Relaxed structures: Mg3Y2

Films of Mg3Y2 with (110) faces were cut to different thicknesses. Each has the bulk's composition, and bare surfaces. The in-plane lattice was held at the bulk's, and all atoms relaxed.

The (110) surface of Mg3Y2 (P4/mmm), 5.3 Å film, relaxed in r2SCAN:
20
Lattice="18.803 0 0 0 5.3277 0 0 0 15.6351" pbc="T T F"
Mg 5.556 0 6.158
Mg 13.247 0 6.158
Mg 9.401 0 6.329
Mg 1.647 0 6.404
Mg 17.156 0 6.404
Mg 0 2.664 6.52
Y 3.704 2.664 6.773
Y 7.401 2.664 6.806
Y 11.402 2.664 6.806
Y 15.099 2.664 6.773
Y 7.401 0 8.829
Y 11.402 0 8.829
Y 3.704 0 8.862
Y 15.099 0 8.862
Mg 0 0 9.116
Mg 1.647 2.664 9.231
Mg 17.156 2.664 9.231
Mg 9.401 2.664 9.306
Mg 5.556 2.664 9.477
Mg 13.247 2.664 9.477

The (110) surface of Mg3Y2 (P4/mmm), 5.3 Å film, relaxed in PBEsol:
20
Lattice="18.5515 0 0 0 5.2702 0 0 0 15.6351" pbc="T T F"
Mg 5.475 0 6.159
Mg 13.077 0 6.159
Mg 1.659 0 6.302
Mg 9.276 0 6.281
Mg 16.892 0 6.302
Mg 0 2.635 6.607
Y 3.633 2.635 6.837
Y 14.918 2.635 6.837
Y 7.316 2.635 6.856
Y 11.235 2.635 6.856
Y 3.633 0 8.798
Y 7.316 0 8.779
Y 11.235 0 8.779
Y 14.918 0 8.798
Mg 0 0 9.029
Mg 1.659 2.635 9.333
Mg 16.892 2.635 9.333
Mg 9.276 2.635 9.354
Mg 5.475 2.635 9.476
Mg 13.077 2.635 9.476

The (110) surface of Mg3Y2 (P4/mmm), 7.9 Å film, relaxed in r2SCAN:
30
Lattice="18.803 0 0 0 5.3277 0 0 0 18.2703" pbc="T T F"
Mg 0 2.664 6.446
Mg 1.624 0 6.483
Mg 5.527 0 6.466
Mg 9.401 0 6.521
Mg 13.276 0 6.466
Mg 17.179 0 6.483
Y 3.627 2.664 6.527
Y 15.175 2.664 6.527
Y 7.443 2.664 6.562
Y 11.36 2.664 6.562
Mg 0 0 9.135
Y 3.614 0 9.135
Y 7.439 0 9.135
Y 11.364 0 9.135
Y 15.189 0 9.135
Mg 1.626 2.664 9.135
Mg 5.532 2.664 9.135
Mg 9.401 2.664 9.135
Mg 13.271 2.664 9.135
Mg 17.177 2.664 9.135
Mg 9.401 0 11.749
Y 3.627 2.664 11.743
Y 7.443 2.664 11.708
Y 11.36 2.664 11.708
Y 15.175 2.664 11.743
Mg 1.624 0 11.788
Mg 5.527 0 11.805
Mg 13.276 0 11.805
Mg 17.179 0 11.788
Mg 0 2.664 11.825

The (110) surface of Mg3Y2 (P4/mmm), 7.9 Å film, relaxed in PBEsol:
30
Lattice="18.5515 0 0 0 5.2702 0 0 0 18.2703" pbc="T T F"
Mg 0 2.635 6.436
Mg 1.637 0 6.475
Mg 5.462 0 6.492
Mg 9.276 0 6.533
Mg 13.089 0 6.492
Mg 16.915 0 6.475
Y 3.596 2.635 6.582
Y 7.358 2.635 6.605
Y 11.194 2.635 6.605
Y 14.956 2.635 6.582
Mg 0 0 9.135
Y 3.567 0 9.135
Y 7.348 0 9.135
Y 11.203 0 9.135
Y 14.984 0 9.135
Mg 1.616 2.635 9.135
Mg 5.474 2.635 9.135
Mg 9.276 2.635 9.135
Mg 13.078 2.635 9.135
Mg 16.936 2.635 9.135
Mg 9.276 0 11.738
Y 3.596 2.635 11.689
Y 7.358 2.635 11.665
Y 11.194 2.635 11.665
Y 14.956 2.635 11.689
Mg 1.637 0 11.795
Mg 5.462 0 11.778
Mg 13.089 0 11.778
Mg 16.915 0 11.795
Mg 0 2.635 11.834

The (110) surface of Mg3Y2 (P4/mmm), 10.5 Å film, relaxed in r2SCAN:
40
Lattice="18.803 0 0 0 5.3277 0 0 0 20.9054" pbc="T T F"
Mg 5.549 0 6.387
Mg 9.401 0 6.413
Mg 13.254 0 6.387
Mg 0 2.664 6.445
Mg 1.604 0 6.542
Mg 17.199 0 6.542
Y 3.639 2.664 6.542
Y 15.164 2.664 6.542
Y 7.462 2.664 6.573
Y 11.341 2.664 6.573
Y 3.673 0 9.069
Y 7.461 0 9.076
Y 11.342 0 9.076
Y 15.13 0 9.069
Mg 1.675 2.664 9.113
Mg 17.128 2.664 9.113
Mg 0 0 9.227
Mg 5.562 2.664 9.181
Mg 9.401 2.664 9.178
Mg 13.241 2.664 9.181
Mg 5.562 0 11.724
Mg 9.401 0 11.728
Mg 13.241 0 11.724
Mg 0 2.664 11.679
Mg 1.675 0 11.793
Mg 17.128 0 11.793
Y 3.673 2.664 11.837
Y 7.461 2.664 11.829
Y 11.342 2.664 11.829
Y 15.13 2.664 11.837
Y 7.462 0 14.332
Y 11.341 0 14.332
Y 3.639 0 14.364
Y 15.164 0 14.364
Mg 1.604 2.664 14.364
Mg 17.199 2.664 14.364
Mg 0 0 14.46
Mg 5.549 2.664 14.518
Mg 9.401 2.664 14.492
Mg 13.254 2.664 14.518

The (110) surface of Mg3Y2 (P4/mmm), 10.5 Å film, relaxed in PBEsol:
40
Lattice="18.5515 0 0 0 5.2702 0 0 0 20.9054" pbc="T T F"
Mg 5.482 0 6.347
Mg 13.069 0 6.347
Mg 1.634 0 6.421
Mg 9.276 0 6.379
Mg 16.917 0 6.421
Mg 0 2.635 6.564
Y 3.604 2.635 6.662
Y 7.37 2.635 6.694
Y 11.182 2.635 6.694
Y 14.947 2.635 6.662
Y 3.626 0 9.011
Y 7.362 0 9.031
Y 11.189 0 9.031
Y 14.925 0 9.011
Mg 0 0 9.074
Mg 1.674 2.635 9.243
Mg 16.877 2.635 9.243
Mg 5.486 2.635 9.267
Mg 9.276 2.635 9.26
Mg 13.066 2.635 9.267
Mg 5.486 0 11.638
Mg 9.276 0 11.645
Mg 13.066 0 11.638
Mg 1.674 0 11.663
Mg 16.877 0 11.663
Mg 0 2.635 11.831
Y 3.626 2.635 11.894
Y 7.362 2.635 11.874
Y 11.189 2.635 11.874
Y 14.925 2.635 11.894
Y 3.604 0 14.244
Y 7.37 0 14.212
Y 11.182 0 14.212
Y 14.947 0 14.244
Mg 0 0 14.341
Mg 1.634 2.635 14.485
Mg 9.276 2.635 14.527
Mg 16.917 2.635 14.485
Mg 5.482 2.635 14.559
Mg 13.069 2.635 14.559
